Relaxed structures: InGa3Al4As8

One point defect at a time was put into InGa3Al4As8: As vacancy (site 6 of 8); As vacancy (site 7 of 8); In vacancy. The perfect cell has 64 atoms. Its lattice was held, and the atoms relaxed.

InGa3Al4As8 (Pm), relaxed in r2SCAN:
{"group": "Pm", "cell": {"a": 6.989, "b": 4.039, "c": 13.311, "beta": 90.01}, "sites": [["Al", "1a", 0.8315, 0, 0.4981], ["Al", "1b", 0.3356, 0.5, 0.4944], ["Al", "1b", 0.6663, 0.5, 0.7495], ["Al", "1b", 0.6684, 0.5, 0.2501], ["As", "1a", 0.1651, 0, 0.4363], ["As", "1a", 0.1671, 0, 0.9476], ["As", "1a", 0.8184, 0, 0.6835], ["As", "1a", 0.8316, 0, 0.1876], ["As", "1b", 0.3345, 0.5, 0.1903], ["As", "1b", 0.3484, 0.5, 0.6781], ["As", "1b", 0.6661, 0.5, 0.9369], ["As", "1b", 0.6691, 0.5, 0.4347], ["Ga", "1a", 0.165, 0, 0.2502], ["Ga", "1a", 0.8307, 0, 0.0022], ["Ga", "1b", 0.3356, 0.5, 0.0053], ["In", "1a", 0.1667, 0, 0.7512]]}

InGa3Al4As8 (Pm), relaxed in PBEsol:
{"group": "Pm", "cell": {"a": 6.977, "b": 4.036, "c": 13.285, "beta": 90.0}, "sites": [["Al", "1a", 0.8315, 0, 0.4982], ["Al", "1b", 0.3354, 0.5, 0.4941], ["Al", "1b", 0.6665, 0.5, 0.75], ["Al", "1b", 0.6684, 0.5, 0.2499], ["As", "1a", 0.165, 0, 0.436], ["As", "1a", 0.1672, 0, 0.9475], ["As", "1a", 0.8185, 0, 0.6838], ["As", "1a", 0.8318, 0, 0.1874], ["As", "1b", 0.334, 0.5, 0.1904], ["As", "1b", 0.3482, 0.5, 0.6782], ["As", "1b", 0.6662, 0.5, 0.9373], ["As", "1b", 0.6693, 0.5, 0.4348], ["Ga", "1a", 0.1649, 0, 0.25], ["Ga", "1a", 0.8307, 0, 0.002], ["Ga", "1b", 0.3355, 0.5, 0.0052], ["In", "1a", 0.1668, 0, 0.7511]]}

A neutral As vacancy (site 6 of 8) in InGa3Al4As8 (Pm), 64-atom cell, spin-polarized, relaxed in r2SCAN:
63
Lattice="-6.9895 8.078 0.0003 -6.9895 -8.078 0.0003 6.9889 0 13.3107" pbc="T T T"
Ga -8.167 -4.037 0.033
Ga -1.178 -0.002 0.033
Ga -11.637 -2.034 0.057
Ga -4.648 -2.005 0.057
Ga -8.185 0.021 0.066
Ga -11.613 2.019 0.095
Ga -4.643 2.019 0.083
Ga -8.185 4.018 0.066
As -8.165 -4.04 2.5
As -4.668 -2.005 2.524
As -1.176 0.001 2.499
As -4.663 2.019 2.545
As -4.668 6.044 2.524
As -4.644 -6.058 2.588
As -8.212 0.039 2.581
As -8.212 4 2.581
Ga -5.837 -4.024 3.344
Al -9.326 -2.037 3.333
Al -2.336 -2.002 3.332
Ga -5.857 0.005 3.346
Ga 1.153 -0.015 3.343
Al -2.323 2.019 3.33
Ga -5.857 4.034 3.346
Al -9.364 2.019 3.595
As -5.723 -4.089 5.808
As -2.339 -1.924 5.785
As -5.954 0.035 5.818
As 1.266 0.05 5.807
As -2.332 2.019 5.788
As -5.954 4.004 5.818
As -2.339 5.963 5.785
Al -4.21 -6.058 6.402
Al -1.372 -4.052 6.555
Al -4.686 -1.976 6.577
Al -8.361 0.013 6.555
Al -1.106 0.053 6.629
Al -4.686 2.019 6.589
Al -1.106 3.986 6.629
Al -4.686 6.015 6.577
As 2.513 2.019 8.9
As -4.549 -2 9.026
As 2.441 -2.039 9.026
As -4.543 2.019 9.032
As -1.285 -4.055 9.055
As -8.274 0.016 9.055
As -1.237 0.007 9.094
As -1.237 4.032 9.094
Al -2.33 -6.058 9.994
In 1.149 -4.048 9.992
Al -2.317 -2.017 9.962
In -5.84 0.009 9.992
In 1.214 0.029 9.958
Al -2.314 2.019 9.973
In 1.214 4.01 9.958
Al -2.317 6.056 9.962
As -2.325 -2.013 12.475
As 4.664 -2.025 12.474
As -2.335 2.019 12.474
As 4.657 2.019 12.481
As 1.172 -4.044 12.619
As -5.818 0.005 12.619
As 1.16 0.016 12.6
As 1.16 4.023 12.6

A neutral As vacancy (site 6 of 8) in InGa3Al4As8 (Pm), 64-atom cell, spin-polarized, relaxed in PBEsol (doubtful):
63
Lattice="-6.9769 8.0713 0.0001 -6.9769 -8.0713 0.0001 6.9766 0 13.2846" pbc="T T T"
Ga -8.158 -4.03 0.034
Ga -11.62 -2.036 0.05
Ga -4.643 -1.999 0.05
Ga -1.181 -0.005 0.034
Ga -8.176 0.025 0.073
Ga -11.598 2.018 0.091
Ga -4.641 2.018 0.08
Ga -8.176 4.01 0.073
As -8.154 -4.031 2.497
As -4.664 -2.003 2.516
As -1.178 -0.005 2.497
As -4.662 2.018 2.537
As -4.664 6.039 2.516
As -4.629 -6.053 2.579
As -8.208 0.059 2.583
As -8.208 3.977 2.583
Ga -5.827 -4.025 3.325
Al -9.309 -2.021 3.328
Al -2.332 -2.015 3.328
Ga -5.853 0.005 3.331
Ga 1.149 -0.011 3.325
Al -2.323 2.018 3.317
Ga -5.853 4.03 3.331
Al -9.362 2.018 3.664
As -5.712 -4.085 5.786
As -2.315 -1.992 5.784
As -5.922 0.043 5.799
As 1.265 0.049 5.786
As -2.31 2.018 5.774
As -5.922 3.993 5.799
As -2.315 6.027 5.784
Al -4.214 -6.053 6.356
Al -1.338 -4.145 6.542
Al -8.315 0.109 6.543
Al -4.668 -1.982 6.562
Al -1.098 0.031 6.615
Al -4.652 2.018 6.57
Al -1.098 4.004 6.615
Al -4.668 6.017 6.562
As 2.5 2.018 8.862
As -1.285 -4.064 9.037
As -4.548 -1.997 9.012
As 2.429 -2.038 9.011
As -8.262 0.028 9.037
As -4.533 2.018 9.014
As -1.235 0.003 9.075
As -1.235 4.033 9.075
Al -2.313 -2.02 9.944
In 1.212 0.034 9.936
In 1.212 4.002 9.936
Al -2.313 6.055 9.944
Al -2.34 -6.053 9.99
In 1.144 -4.05 9.973
In -5.833 0.015 9.973
Al -2.306 2.018 9.957
As -2.321 -2.01 12.453
As 4.655 -2.025 12.453
As -2.335 2.018 12.451
As 4.645 2.018 12.47
As 1.164 -4.039 12.593
As -5.812 0.004 12.593
As 1.151 0.019 12.572
As 1.151 4.017 12.572

A neutral As vacancy (site 7 of 8) in InGa3Al4As8 (Pm), 64-atom cell, spin-polarized, relaxed in r2SCAN:
63
Lattice="-6.9895 8.078 0.0003 -6.9895 -8.078 0.0003 6.9889 0 13.3107" pbc="T T T"
Ga -8.175 -4.027 0.017
Ga -11.696 -1.984 0.014
Ga -8.197 0 0.006
Ga -11.696 1.984 0.014
Ga -8.175 4.027 0.017
Ga -4.646 -2.027 0.064
Ga -1.146 0 0.1
Ga -4.646 2.027 0.064
As -4.656 -6.074 2.506
As -8.156 -4.04 2.501
As -4.642 -2.031 2.533
As -8.158 0 2.487
As -4.642 2.031 2.533
As -8.156 4.04 2.501
As -4.656 6.074 2.506
As -1.172 0 2.555
Ga -5.822 -4.054 3.336
Al -9.305 -2.018 3.307
Ga -5.817 0 3.295
Al -9.305 2.018 3.307
Ga -5.822 4.054 3.336
Al -2.318 -2.027 3.352
Ga 1.166 0 3.356
Al -2.318 2.027 3.352
As -2.279 -6.038 5.798
As -5.799 -4.06 5.827
As -2.317 -2.021 5.814
As -5.749 0 5.782
As 1.176 0 5.838
As -2.317 2.021 5.814
As -5.799 4.06 5.827
As -2.279 6.038 5.798
Al -8.086 0 6.414
Al -4.604 -6.077 6.623
Al -1.17 0 6.647
Al -4.604 6.077 6.623
Al -1.138 -4.008 6.656
Al -4.64 -2.04 6.659
Al -4.64 2.04 6.659
Al -1.138 4.008 6.656
As -1.238 -3.931 9.117
As 2.648 -1.957 9.061
As -4.768 -1.829 9.094
As -1.242 0 9.113
As -4.768 1.829 9.094
As 2.648 1.957 9.061
As -1.238 3.931 9.117
In -6.775 0 9.792
Al -2.076 -6.053 10.021
In 1.264 -3.996 9.954
Al -2.464 -1.948 9.973
In 1.217 0 10.009
Al -2.464 1.948 9.973
In 1.264 3.996 9.954
Al -2.076 6.053 10.021
As -5.9 0 12.444
As -2.373 -2.016 12.466
As 4.672 -2.002 12.503
As -2.373 2.016 12.466
As 4.672 2.002 12.503
As 1.162 -4.026 12.585
As 1.161 0 12.624
As 1.162 4.026 12.585

A neutral As vacancy (site 7 of 8) in InGa3Al4As8 (Pm), 64-atom cell, spin-polarized, relaxed in PBEsol:
63
Lattice="-6.9769 8.0713 0.0001 -6.9769 -8.0713 0.0001 6.9766 0 13.2846" pbc="T T T"
Ga -8.159 -4.028 0.011
Ga -11.676 -1.98 0.006
Ga -8.183 0 0.005
Ga -11.676 1.98 0.006
Ga -8.159 4.028 0.011
Ga -4.634 -2.022 0.058
Ga -1.138 0 0.096
Ga -4.634 2.022 0.058
As -4.651 -6.071 2.497
As -8.142 -4.036 2.493
As -4.639 -2.028 2.526
As -8.142 0 2.48
As -1.17 0 2.547
As -4.639 2.028 2.526
As -8.142 4.036 2.493
As -4.651 6.071 2.497
Ga -5.813 -4.052 3.325
Al -9.288 -2.012 3.306
Al -2.316 -2.026 3.343
Ga -5.813 0 3.293
Ga 1.162 0 3.349
Al -9.288 2.012 3.306
Al -2.316 2.026 3.343
Ga -5.813 4.052 3.325
As -2.269 -6.038 5.798
As -5.787 -4.054 5.811
As -2.312 -2.02 5.804
As -5.74 0 5.779
As 1.174 0 5.824
As -2.312 2.02 5.804
As -5.787 4.054 5.811
As -2.269 6.038 5.798
Al -8.068 0 6.471
Al -4.597 -6.07 6.608
Al -1.135 -4.005 6.645
Al -4.631 -2.038 6.65
Al -1.167 0 6.633
Al -4.631 2.038 6.65
Al -1.135 4.005 6.645
Al -4.597 6.07 6.608
As 2.648 -1.957 9.047
As 2.648 1.957 9.047
As -1.237 -3.927 9.105
As -4.776 -1.804 9.087
As -1.236 0 9.098
As -4.776 1.804 9.087
As -1.237 3.927 9.105
In -6.79 0 9.756
In 1.264 -3.995 9.932
In 1.264 3.995 9.932
Al -2.051 -6.074 9.984
Al -2.466 -1.944 9.96
In 1.217 0 9.987
Al -2.466 1.944 9.96
Al -2.051 6.074 9.984
As -2.366 -2.016 12.448
As -5.887 0 12.392
As -2.366 2.016 12.448
As 4.67 -1.994 12.469
As 4.67 1.994 12.469
As 1.163 -4.023 12.558
As 1.157 0 12.597
As 1.163 4.023 12.558

A neutral In vacancy in InGa3Al4As8 (Pm), 64-atom cell, relaxed in r2SCAN:
63
Lattice="-6.9895 8.078 0.0003 -6.9895 -8.078 0.0003 6.9889 0 13.3107" pbc="T T T"
Ga -8.176 -4.036 0.014
Ga -11.62 -2.035 0.037
Ga -8.06 0 0.009
Ga -1.199 0 -0.001
Ga -11.62 2.035 0.037
Ga -8.176 4.036 0.014
Ga -4.708 -1.917 0.06
Ga -4.708 1.917 0.06
As -4.647 -6.051 2.507
As -8.16 -4.042 2.5
As -4.66 -2.013 2.545
As -8.146 0 2.498
As -1.181 0 2.471
As -4.66 2.013 2.545
As -8.16 4.042 2.5
As -4.647 6.051 2.507
Al -9.305 -2.014 3.319
Al -2.318 -2.015 3.321
Ga 1.153 0 3.277
Al -9.305 2.014 3.319
Al -2.318 2.015 3.321
Ga -5.829 -4.048 3.35
Ga -5.829 0 3.366
Ga -5.829 4.048 3.35
As 1.121 0 5.737
As -2.318 -6.064 5.79
As -2.309 -2.011 5.789
As -5.815 0 5.849
As -2.309 2.011 5.789
As -2.318 6.064 5.79
As -5.821 -4.071 5.854
As -5.821 4.071 5.854
Al -4.646 -6.137 6.627
Al -1.188 -4.037 6.631
Al -4.628 -2.039 6.608
Al -8.156 0 6.626
Al -4.628 2.039 6.608
Al -1.188 4.037 6.631
Al -4.646 6.137 6.627
Al -1.178 0 6.69
As -1.319 -4.07 9.1
As -4.543 -2.135 9.064
As 2.306 -1.522 9.085
As -8.204 0 9.094
As 2.306 1.522 9.085
As -4.543 2.135 9.064
As -1.319 4.07 9.1
As -1.081 0 9.154
Al -2.392 -6.132 9.987
In 1.147 -3.808 9.991
Al -2.276 -1.979 9.979
In -5.772 0 9.995
Al -2.276 1.979 9.979
In 1.147 3.808 9.991
Al -2.392 6.132 9.987
As 1.165 0 12.327
As -2.314 -2.001 12.475
As 4.626 -2.02 12.479
As -2.314 2.001 12.475
As 4.626 2.02 12.479
As 1.174 -4.001 12.604
As -5.818 0 12.605
As 1.174 4.001 12.604

A neutral In vacancy in InGa3Al4As8 (Pm), 64-atom cell, relaxed in PBEsol:
63
Lattice="-6.9769 8.0713 0.0001 -6.9769 -8.0713 0.0001 6.9766 0 13.2846" pbc="T T T"
Ga -8.158 -4.032 0.008
Ga -11.592 -2.036 0.028
Ga -8.009 0 0.002
Ga -11.592 2.036 0.028
Ga -8.158 4.032 0.008
Ga -4.709 -1.889 0.063
Ga -4.709 1.889 0.063
As -4.642 -6.045 2.495
As -8.145 -4.037 2.49
As -4.658 -2.011 2.539
As -8.126 0 2.484
As -1.18 0 2.455
As -4.658 2.011 2.539
As -8.145 4.037 2.49
As -4.642 6.045 2.495
Ga -5.822 -4.045 3.349
Al -9.29 -2.01 3.314
Al -2.315 -2.012 3.317
Ga 1.149 0 3.265
Al -9.29 2.01 3.314
Al -2.315 2.012 3.317
Ga -5.822 4.045 3.349
Ga -5.822 0 3.371
As 1.119 0 5.717
As -2.324 -6.057 5.785
As -5.811 -4.069 5.844
As -2.298 -2.002 5.781
As -5.811 0 5.844
As -2.298 2.002 5.781
As -5.811 4.069 5.844
As -2.324 6.057 5.785
Al -4.647 -6.134 6.642
Al -1.188 -4.034 6.622
Al -4.616 -2.037 6.594
Al -8.153 0 6.619
Al -4.616 2.037 6.594
Al -1.188 4.034 6.622
Al -4.647 6.134 6.642
Al -1.165 0 6.705
As -1.322 -4.068 9.089
As -4.514 -2.119 9.05
As 2.237 -1.498 9.098
As -8.215 0 9.084
As 2.237 1.498 9.098
As -4.514 2.119 9.05
As -1.322 4.068 9.089
As -0.932 0 9.165
Al -2.235 -1.948 9.948
Al -2.235 1.948 9.948
Al -2.432 -6.121 9.963
In 1.151 -3.826 9.96
In -5.775 0 9.965
In 1.151 3.826 9.96
Al -2.432 6.121 9.963
As 1.178 0 12.208
As -2.297 -1.99 12.447
As -2.297 1.99 12.447
As 4.608 -2.021 12.456
As 4.608 2.021 12.456
As 1.179 -3.991 12.574
As -5.809 0 12.573
As 1.179 3.991 12.574
Ga 5.775 0 13.273
